Relaxed structures: Sc2Ti2BiSb

In Sc2Ti2BiSb, every Bi atom was replaced by P or Cd. Each began in the structure of Sc2Ti2BiSb, and the atoms and the lattice relaxed within its symmetry.

Sc2Ti2PSb (I4mm), relaxed in PBEsol (VASP):
{"group": "I4mm", "cell": {"a": 3.835, "c": 14.847}, "sites": [["P", "2a", 0, 0, 0.194], ["Sb", "2a", 0, 0, 0.4553], ["Sc", "2a", 0, 0, 0.0108], ["Sc", "2a", 0, 0, 0.6526], ["Ti", "4b", 0, 0.5, 0.3138]]}

Sc2Ti2CdSb (I4mm), spin-polarized, relaxed in PBEsol (VASP):
{"group": "I4mm", "cell": {"a": 4.005, "c": 15.332}, "sites": [["Cd", "2a", 0, 0, 0.1879], ["Sb", "2a", 0, 0, 0.4554], ["Sc", "2a", 0, 0, 0.6515], ["Sc", "2a", 0, 0, 0.9965], ["Ti", "4b", 0, 0.5, 0.3245]]}
